Relaxed structures: VTaC2

In VTaC2, a fraction x of the V atoms was replaced by Cr. Every composition used one cell of 12 atoms with 3 of these sites, and the atoms and the lattice relaxed.

VTaC2 (P-6), relaxed in LDA (VASP):
{"group": "P-6", "cell": {"a": 4.986, "c": 5.837}, "sites": [["C", "3j", 0.3998, 0.0159, 0], ["C", "3k", 0.4545, 0.0184, 0.5], ["Ta", "1b", 0, 0, 0.5], ["Ta", "2h", "1/3", "2/3", 0.2481], ["V", "1a", 0, 0, 0], ["V", "2i", "2/3", "1/3", 0.2428]]}

VTaC2 (P-6), relaxed in r2SCAN+rVV10 (VASP):
{"group": "P-6", "cell": {"a": 5.08, "c": 5.844}, "sites": [["C", "3j", 0.3961, 0.0147, 0], ["C", "3k", 0.4385, 0.0149, 0.5], ["Ta", "1b", 0, 0, 0.5], ["Ta", "2h", "1/3", "2/3", 0.2478], ["V", "1a", 0, 0, 0], ["V", "2i", "2/3", "1/3", 0.2466]]}

VTaC2 (P-6), relaxed in revPBE (SIESTA):
{"group": "P-6", "cell": {"a": 5.138, "c": 5.88}, "sites": [["C", "3j", 0.3954, 0.0137, 0], ["C", "3k", 0.4307, 0.014, 0.5], ["Ta", "1b", 0, 0, 0.5], ["Ta", "2h", "1/3", "2/3", 0.2481], ["V", "1a", 0, 0, 0], ["V", "2i", "2/3", "1/3", 0.2468]]}

V2CrTa3C6 (P-6), relaxed in LDA (VASP):
{"group": "P-6", "cell": {"a": 5.034, "c": 5.716}, "sites": [["C", "3j", 0.3823, 0.017, 0], ["C", "3k", 0.4279, 0.0161, 0.5], ["Cr", "1a", 0, 0, 0], ["Ta", "1b", 0, 0, 0.5], ["Ta", "2h", "1/3", "2/3", 0.248], ["V", "2i", "2/3", "1/3", 0.2467]]}

V2CrTa3C6 (P-6), relaxed in r2SCAN+rVV10 (VASP):
{"group": "P-6", "cell": {"a": 5.11, "c": 5.746}, "sites": [["C", "3j", 0.3805, 0.0154, 0], ["C", "3k", 0.4221, 0.0141, 0.5], ["Cr", "1a", 0, 0, 0], ["Ta", "1b", 0, 0, 0.5], ["Ta", "2h", "1/3", "2/3", 0.2483], ["V", "2i", "2/3", "1/3", 0.2483]]}

V2CrTa3C6 (P-6), relaxed in revPBE (SIESTA):
{"group": "P-6", "cell": {"a": 5.155, "c": 5.795}, "sites": [["C", "3j", 0.3787, 0.014, 0], ["C", "3k", 0.421, 0.0136, 0.5], ["Cr", "1a", 0, 0, 0], ["Ta", "1b", 0, 0, 0.5], ["Ta", "2h", "1/3", "2/3", 0.2483], ["V", "2i", "2/3", "1/3", 0.2482]]}

VCr2Ta3C6 (P3), relaxed in LDA (VASP):
{"group": "P3", "cell": {"a": 5.032, "c": 5.646}, "sites": [["C", "3d", 0.3126, 0.0287, 0.0049], ["C", "3d", 0.3138, 0.072, 0.4967], ["Cr", "1a", 0, 0, 0.2508], ["Cr", "1b", "1/3", "2/3", 0.9905], ["Ta", "1b", "1/3", "2/3", 0.4983], ["Ta", "1c", "2/3", "1/3", 0.248], ["Ta", "1c", "2/3", "1/3", 0.7512], ["V", "1a", 0, 0, 0.7566]]}

VCr2Ta3C6 (P3), relaxed in revPBE (SIESTA):
{"group": "P3", "cell": {"a": 5.136, "c": 5.747}, "sites": [["C", "3d", 0.3153, 0.0293, 0.0048], ["C", "3d", 0.3162, 0.0699, 0.4967], ["Cr", "1a", 0, 0, 0.2511], ["Cr", "1b", "1/3", "2/3", 0.9905], ["Ta", "1b", "1/3", "2/3", 0.4988], ["Ta", "1c", "2/3", "1/3", 0.2481], ["Ta", "1c", "2/3", "1/3", 0.7512], ["V", "1a", 0, 0, 0.7559]]}

CrTaC2 (P-6), relaxed in LDA (VASP):
{"group": "P-6", "cell": {"a": 5.007, "c": 5.612}, "sites": [["C", "3j", 0.3848, 0.0232, 0], ["C", "3k", 0.4273, 0.0246, 0.5], ["Cr", "1a", 0, 0, 0], ["Cr", "2i", "2/3", "1/3", 0.2425], ["Ta", "1b", 0, 0, 0.5], ["Ta", "2h", "1/3", "2/3", 0.2487]]}

CrTaC2 (P-6), relaxed in r2SCAN+rVV10 (VASP):
{"group": "P-6", "cell": {"a": 5.075, "c": 5.659}, "sites": [["C", "3j", 0.383, 0.0214, 0], ["C", "3k", 0.4209, 0.0209, 0.5], ["Cr", "1a", 0, 0, 0], ["Cr", "2i", "2/3", "1/3", 0.2442], ["Ta", "1b", 0, 0, 0.5], ["Ta", "2h", "1/3", "2/3", 0.2488]]}

CrTaC2 (P-6), relaxed in revPBE (SIESTA):
{"group": "P-6", "cell": {"a": 5.117, "c": 5.7}, "sites": [["C", "3j", 0.3828, 0.021, 0], ["C", "3k", 0.4212, 0.0213, 0.5], ["Cr", "1a", 0, 0, 0], ["Cr", "2i", "2/3", "1/3", 0.2443], ["Ta", "1b", 0, 0, 0.5], ["Ta", "2h", "1/3", "2/3", 0.2486]]}
